Crystal record: NbTa2NiAl8 (Fmmm)

This crystal was built from TiTa2CoAl8 (Pmm2; itself made from TiAl2 by substitution) by replacing Co by Ni, then rearranging the Ti and Ni atoms into a pattern of space group Fmmm, then replacing Ti by Nb.

How was it computed?
Structure relaxed by r2SCAN in the program VASP. Also run on that structure: SOGGA (VASP). Relaxed separately: PBEsol (VASP) and the machine-learned potential SevenNet-0.

Computing times, on virtual CPUs of a shared Intel Xeon server
Method | k-points | One run
r2SCAN (VASP) | 6×6×6 | 5.8 min on 16 CPUs
PBEsol (VASP) | 6×6×6 | 2.5 min on 12 CPUs
SOGGA (VASP) | 6×6×6 | 6.6 min on 4 CPUs
SevenNet-0 | n/a | under 1 s on 1 CPU
One run is the wall time to compute the 24-atom cell from scratch, at fixed geometry with those k-points, plus any analysis of its bands, orbitals and charges, which differs between methods.

The properties listed below are for a state with no moment on Ni. SOGGA is a GGA for solids, which keeps the gradient expansion to second order. The density of states is a broadened average over interpolated bands, and can be 20% or more from the value at the Fermi level itself. The k-mesh alone can make changes of about 3% in the density of states, so its trend here is hardly resolved.

Where are the atoms?
data_NbTa2NiAl8
_symmetry_space_group_name_H-M 'Fmmm'
_symmetry_Int_Tables_number 69
_cell_length_a 7.881
_cell_length_b 7.89
_cell_length_c 23.782
_cell_angle_alpha 90
_cell_angle_beta 90
_cell_angle_gamma 90
loop_
_atom_site_label
_atom_site_fract_x
_atom_site_fract_y
_atom_site_fract_z
Al1 0 0 0.2475
Al2 0.25 0.25 0.25
Al3 0 0.2407 0.16
Al4 0.245 0 0
Al5 0 0.2433 0
Al6 0.25 0.25 0.0824
Nb1 0 0 0.4229
Ni1 0 0 0.0742
Ta1 0.2563 0 0.1691

What is known of its stability?
At 0 K, SevenNet-0 finds no imaginary vibration at the zone centre.

What does the calculation predict?
Property | r2SCAN | PBEsol | SevenNet-0 | SOGGA
Formation energy (eV/atom) | −0.261 | −0.224 | −0.371 | n/a
Volume per atom (Å³) | 15.40 | 15.35 | 15.66 | n/a
Bulk modulus (GPa) | n/a | n/a | 136 | n/a
Density of states within 0.4 eV of E_F (states/eV per atom) | 0.45 | 0.50 | n/a | 0.50

It has no band gap in r2SCAN.